Computed properties of Ti4Si3Pt (Cmmm)

Ti4Si3Pt was modelled from Ti4Si3Ge (Cmmm; itself made from TiSi by substitution) by replacing Ge by Pt.

How was it computed?
Our DFT code relaxed the cell in r2SCAN, with our DFT code's soft PAW datasets, plane waves to 500 eV, Gaussian smearing of 0.1 eV. A copy was also relaxed with the hybrid HSE06 (our DFT code).

Computing times, on virtual CPUs of a shared AMD EPYC server
Method | k-points | One run
r2SCAN (our DFT code) | 7×7×10 | 59 s on 1 CPU
r2SCAN (VASP) | 7×7×10 | not given
r2SCAN+SOC (our DFT code) | 7×7×10 | 1.7 min on 2 CPUs
HSE06 (our DFT code) | 6×6×8 | 1.7 min on 4 CPUs
PBEsol+DMFT (w2dynamics) | 8×6×6 | not given
One run is the wall time to compute the 8-atom cell from scratch, at fixed geometry with those k-points, plus any analysis of its bands, orbitals and charges, which differs between methods. DMFT's k-points and times are for primitive cells, which can have fewer atoms, and one run covers its bands and all the iterations of its loop.

To within 0.02 Å, the relaxed crystal has the higher symmetry P4/mmm. In a test of crystals so near a higher symmetry, about one in twenty had stopped over 1 meV per atom short of its minimum. HSE06 tends to make a metal's bands too wide and its moments too large, so a GGA is often nearer to measurement.

What does the calculation predict?
Property | r2SCAN | HSE06
Formation energy (eV/atom) | −0.699 | −0.739
Volume per atom (Å³) | 14.48 | 14.42

It has no band gap in r2SCAN, and the states at the Fermi level are mainly Ti d. It has none in HSE06 either. Dynamical mean-field theory (PBEsol+DMFT in w2dynamics; U = 3.7 eV and J = 0.57 eV on Ti d) describes the paramagnet at 600 K. Such results depend on U and J. The paramagnet is a Fermi liquid. It has a mass enhancement of 1.2 and no large unscreened d moment.

What is known of its stability?
At 0 K, PBEsol in our DFT code finds no imaginary vibration in a supercell of 128 atoms.

Where are the atoms?
The crystal is orthorhombic (Cmmm). Its primitive cell in JSON:
{"lattice_angstrom": [[3.8044, -3.8055, 0.0], [3.8044, 3.8055, 0.0], [0.0, 0.0, 4.0012]], "species": ["Si", "Si", "Si", "Ti", "Ti", "Ti", "Ti", "Pt"], "fractional": [[0.5, 0.0, 0.5], [0.0, 0.0, 0.5], [0.0, 0.5, 0.5], [0.752, 0.248, 0.0], [0.7526, 0.7526, 0.0], [0.2474, 0.2474, 0.0], [0.248, 0.752, 0.0], [0.5, 0.5, 0.5]]}